Relaxed structures: TiW

The crystal structure of TiW was changed from R3 to CsCl type or CuPt type. The composition was held, and the atoms and the lattice relaxed within each structure's symmetry.

TiW (R-3m), unstable to distortion according to a learned potential, relaxed in r2SCAN (VASP):
{"group": "R-3m", "cell": {"a": 2.848, "c": 14.094}, "sites": [["Ti", "3a", 0, 0, 0], ["W", "3b", 0, 0, 0.5]]}

TiW (R-3m), unstable to distortion according to a learned potential, relaxed in PBEsol (GPAW):
{"group": "R-3m", "cell": {"a": 2.823, "c": 13.995}, "sites": [["Ti", "3a", 0, 0, 0], ["W", "3b", 0, 0, 0.5]]}
